Crystal record: Cs3RbTlBr5 (P1)

This crystal was modelled from Cs4TlBr5 (I4) by replacing 25% of the Cs by Rb in an ordered pattern.

Our DFT code relaxed the cell in PBEsol, with our DFT code's soft PAW datasets, plane waves to 420 eV, Gaussian smearing of 0.02 eV. A copy was also relaxed with the hybrid HSE06 (our DFT code) and the machine-learned potential MACE-MPA-0.

Computing times, on virtual CPUs of a shared AMD EPYC server
Method | k-points | One run
PBEsol (our DFT code) | 4×4×4 | 86 s on 1 CPU
r2SCAN (our DFT code) | 4×4×4 | 92 s on 1 CPU
rMGGAC (VASP) | 4×4×4 | not given
HSE12s (our DFT code) | 3×3×3 | 93 s on 2 CPUs
HSE06 (our DFT code) | 3×3×3 | 96 s on 2 CPUs
MACE-MPA-0 | n/a | under 1 s on 1 CPU
One run is the wall time to compute the 10-atom cell from scratch, at fixed geometry with those k-points, plus any analysis of its bands, orbitals and charges, which differs between methods. Semilocal runs correct the energies, forces and stresses of HSE12s (our DFT code) and HSE06 (our DFT code) for a coarse k-mesh, and a single run's time leaves them out.

Spin-orbit coupling is left out of the properties listed below, though the crystal holds Tl. The formation energy's elemental references include the Br2 molecule. The HSE06 k-mesh is coarse, which can put its gap about 0.05 eV off.

data_Cs3RbTlBr5
_symmetry_space_group_name_H-M 'P1'
_symmetry_Int_Tables_number 1
_cell_length_a 7.059
_cell_length_b 8.54
_cell_length_c 8.572
_cell_angle_alpha 80.28
_cell_angle_beta 65.9
_cell_angle_gamma 65.8
loop_
_atom_site_label
_atom_site_fract_x
_atom_site_fract_y
_atom_site_fract_z
Br1 0.0539 0.9899 0.9929
Br2 0.7862 0.6202 0.8092
Br3 0.5849 0.2013 0.6271
Br4 0.2143 0.3859 0.1807
Br5 0.3999 0.8018 0.3938
Rb1 0.2988 0.6044 0.7998
Cs1 0.0957 0.2056 0.6013
Cs2 0.7022 0.3922 0.1996
Cs3 0.899 0.8007 0.3971
Tl1 0.4924 0.9979 0.9986

Property | Method and value
Band gap (eV) | PBEsol gives 3.79, HSE06 gives 4.82
Formation energy (eV/atom) | PBEsol gives −1.685, HSE06 gives −1.758, MACE-MPA-0 gives −1.729
Volume per atom (Å³) | PBEsol gives 43.03, HSE06 gives 46.17, MACE-MPA-0 gives 46.45
Mean static permittivity | PBEsol gives 8.4

In PBEsol the gap is nearly direct; the valence edge is mainly Br p and Tl s; the conduction edge is mainly Tl p.

At 0 K, PBEsol finds no imaginary vibration at the zone centre.